ScHfS (P4/nmm)

ScHfS was modelled from ScZrS (P4/nmm) by replacing Zr by Hf.

Method
r2SCAN: meta-GGA DFT, gave the structure
HSE06: hybrid DFT, relaxed for itself

Computing times, on virtual CPUs of a shared AMD EPYC server
Method | k-points | One run
r2SCAN | 11×11×5 | 59 s on 1 CPU
r2SCAN (second run) | 11×11×5 | 37 s on 1 CPU
HSE06 | 9×9×4 | 47 s on 6 CPUs
HISS | 9×9×4 | 42 s on 6 CPUs
One run is the wall time to compute the 6-atom cell from scratch, at fixed geometry with those k-points, plus any analysis of its bands, orbitals and charges, which differs between methods.

The formation energy's elemental references include the S8 molecule. The plasma energy is the unscreened one, from the bands' slopes on the Fermi surface, which was sampled on a fine grid of its own, and not on the k-mesh. It is not the plasmon's energy, which is shifted by transitions between bands. Among metals that have been measured, Drude fits to optical data mostly come within 10% of such values for simple and noble metals. They are up to about 40% lower for transition metals and their compounds, and lower still for strongly correlated ones. The mean over directions is a root mean square, and can be far from the value in any one direction: here the values in the basal plane and along c differ by a factor of up to 1.6. Spin-orbit coupling can matter with Hf: in tests on metals with 5d elements, it lowered the plasma energy by 5% typically and 17% at most. The product ρλ of resistivity and mean free path follows from the Fermi surface alone, which was sampled on a fine grid of its own, and not on the k-mesh. It assumes one mean free path λ for all electrons, and gives neither ρ nor λ by itself. The smaller it is, the less resistivity a thin film's or wire's surfaces add. As a guide to real films it is rough: among metals that have been measured, fits to resistivity against thickness match it for some, and are larger for most, at times tenfold. The mean over directions is a harmonic one, and can be far from the value in any one direction: here the values in the basal plane and along c differ by a factor of up to 1.9. Spin-orbit coupling can matter with Hf: in tests on W and Pt, it raised ρλ by 10 to 25%. HSE06 tends to make a metal's bands too wide and its moments too large, so a GGA is often nearer to measurement.

Properties
Property | r2SCAN | HSE06
Formation energy (eV/atom) | −1.329 | −1.271
Volume per atom (Å³) | 19.72 | 19.68
Drude plasma energy (mean over directions), in eV | 3.67 | n/a
Resistivity times mean free path, ρλ (mean over directions), in 10⁻¹⁶ Ω m² | 15.6 | n/a

It has no band gap in r2SCAN, and the states at the Fermi level are mainly Hf d and Sc d. It has none in HSE06 or HISS either.

Stability
At 0 K, PBEsol in a DFT program finds an imaginary vibration in a supercell of 192 atoms, which may only come from too few k-points.

Structure
The crystal is tetragonal (P4/nmm). Its primitive cell in extended XYZ format, in Å:
6
Lattice="3.6216 0 0 0 3.6216 0 0 0 9.0219" pbc="T T T"
S 1.811 0 7.86
S 0 1.811 1.162
Sc 1.811 0 1.464
Sc 0 1.811 7.558
Hf 1.811 0 5.297
Hf 0 1.811 3.725